Relaxed structures: CoNiCu6

In CoNiCu6, every Cu atom was replaced by Fe, Ru, Ag or In. Each began in the structure of CoNiCu6, and the atoms and the lattice relaxed within its symmetry.

CoNiCu6 (Cmmm), spin-polarized, unstable to distortion according to a learned potential, relaxed in r2SCAN:
{"group": "Cmmm", "cell": {"a": 2.727, "b": 4.048, "c": 16.356}, "sites": [["Co", "2a", 0, 0, 0], ["Cu", "4k", 0, 0, 0.2518], ["Cu", "4l", 0, 0.5, 0.1258], ["Cu", "4l", 0, 0.5, 0.3776], ["Ni", "2d", 0, 0, 0.5]]}

CoNiRu6 (Cmmm), spin-polarized, unstable to distortion according to a learned potential, relaxed in r2SCAN (doubtful):
{"group": "Cmmm", "cell": {"a": 2.729, "b": 4.498, "c": 17.613}, "sites": [["Co", "2a", 0, 0, 0], ["Ni", "2d", 0, 0, 0.5], ["Ru", "4k", 0, 0, 0.2509], ["Ru", "4l", 0, 0.5, 0.1216], ["Ru", "4l", 0, 0.5, 0.3792]]}

CoNiIn6 (P4/mmm), spin-polarized, unstable to distortion according to a learned potential, relaxed in r2SCAN (doubtful):
{"group": "P4/mmm", "cell": {"a": 3.084, "c": 17.325}, "sites": [["Co", "1a", 0, 0, 0], ["In", "2g", 0, 0, 0.2506], ["In", "2h", 0.5, 0.5, 0.0928], ["In", "2h", 0.5, 0.5, 0.4069], ["Ni", "1b", 0, 0, 0.5]]}

CoNiRu6 (Cmmm), held on the lattice of CoNiCu6, spin-polarized, relaxed in PBEsol:
{"group": "Cmmm", "cell": {"a": 2.643, "b": 4.082, "c": 16.48}, "sites": [["Co", "2a", 0, 0, 0], ["Ni", "2d", 0, 0, 0.5], ["Ru", "4k", 0, 0, 0.25], ["Ru", "4l", 0, 0.5, 0.1194], ["Ru", "4l", 0, 0.5, 0.3804]]}

CoNiRu6 (Cmmm), held on the lattice of CoNiCu6, spin-polarized, relaxed in r2SCAN (doubtful):
{"group": "Cmmm", "cell": {"a": 2.727, "b": 4.048, "c": 16.356}, "sites": [["Co", "2a", 0, 0, 0], ["Ni", "2d", 0, 0, 0.5], ["Ru", "4k", 0, 0, 0.2508], ["Ru", "4l", 0, 0.5, 0.1203], ["Ru", "4l", 0, 0.5, 0.3811]]}
